Relaxed structures: Cu2GaAlO4

In strained Cu2GaAlO4, one Al atom in 4 was replaced by Cd or Sn. All runs used one cell of 32 atoms, in which the atoms and the lattice normal to the strained plane relaxed.

Cd substituting for Al in Cu2GaAlO4 (C2/m), under +2.4% of biaxial strain in the (10-10) plane, 1 in 4, spin-polarized, relaxed in PBEsol:
{"group": "C2/m", "cell": {"a": 10.239, "b": 5.958, "c": 12.698, "beta": 113.76}, "sites": [["Al", "2b", 0, 0.5, 0], ["Al", "4e", 0.25, 0.25, 0], ["Cd", "2a", 0, 0, 0], ["Cu", "4i", 0.1961, 0.5, 0.7516], ["Cu", "4i", 0.2098, 0, 0.7518], ["Cu", "8j", 0.0347, 0.2707, 0.2486], ["Ga", "4h", 0, 0.2498, 0.5], ["Ga", "4i", 0.2491, 0, 0.4984], ["O", "4i", 0.1278, 0.5, 0.5902], ["O", "4i", 0.1284, 0, 0.5896], ["O", "4i", 0.2107, 0.5, 0.0878], ["O", "4i", 0.2303, 0, 0.0897], ["O", "8j", 0.0477, 0.2784, 0.9103], ["O", "8j", 0.1218, 0.2514, 0.4103]]}

Sn substituting for Al in Cu2GaAlO4 (C2/m), under +2.4% of biaxial strain in the (10-10) plane, 1 in 4, relaxed in PBEsol:
{"group": "C2/m", "cell": {"a": 10.242, "b": 5.958, "c": 12.698, "beta": 113.77}, "sites": [["Al", "2b", 0, 0.5, 0], ["Al", "4e", 0.25, 0.25, 0], ["Cu", "4i", 0.1978, 0.5, 0.749], ["Cu", "4i", 0.2096, 0, 0.7517], ["Cu", "8j", 0.0373, 0.266, 0.251], ["Ga", "4h", 0, 0.2495, 0.5], ["Ga", "4i", 0.2495, 0, 0.4993], ["O", "4i", 0.1275, 0.5, 0.5891], ["O", "4i", 0.1283, 0, 0.5901], ["O", "4i", 0.209, 0.5, 0.0847], ["O", "4i", 0.2226, 0, 0.0873], ["O", "8j", 0.0458, 0.2683, 0.9129], ["O", "8j", 0.1222, 0.2505, 0.4112], ["Sn", "2a", 0, 0, 0]]}
